Trigonal Ag3Al4 from first principles

The starting structure is that of Al (Fm-3m), with 3/7 of the Al replaced by Ag in one ordered arrangement.

How was it computed?
VASP relaxed the cell in PBEsol, with PBE PAW potentials (Al, Ag), a 450 eV cutoff, Gaussian smearing of 0.1 eV. A copy was also relaxed with the machine-learned potential MACE-MPA-0.

Computing times, on virtual CPUs of a shared server
Method | k-points | One run
PBEsol (VASP) | 14×14×14 | 5 min on 1 CPU
MACE-MPA-0 | n/a | under 1 s on 1 CPU
One run is the wall time to compute the 7-atom cell from scratch, at fixed geometry with those k-points, plus any analysis of its bands, orbitals and charges, which differs between methods.

The density of states is a broadened average over interpolated bands, and can be 20% or more from the value at the Fermi level itself.

Where are the atoms?
The crystal is trigonal (R3m). Its primitive cell in POSCAR format:
Ag3Al4
1.0
1.4586 2.5264 0
-1.4586 2.5264 0
0 -1.6843 15.4494
Al Ag
4 3
Direct
0.286 0.286 0.8581
0.1425 0.1425 0.4274
0.4284 0.4284 0.2852
0.7144 0.7144 0.1431
0.0004 0.0004 0.0012
0.5729 0.5729 0.7188
0.8554 0.8554 0.5662

What is known of its stability?
At 0 K, MACE-MPA-0 finds no imaginary vibration in a supercell of 28 atoms.

What does the calculation predict?
Property | PBEsol | MACE-MPA-0
Formation energy (eV/atom) | −0.055 | −0.038
Volume per atom (Å³) | 16.27 | 16.83
Bulk modulus (GPa) | n/a | 80
Density of states at E_F (states/eV per atom) | 0.31 | n/a

It has no band gap in PBEsol, and the states at the Fermi level are mainly Ag d, Al p and Ag p.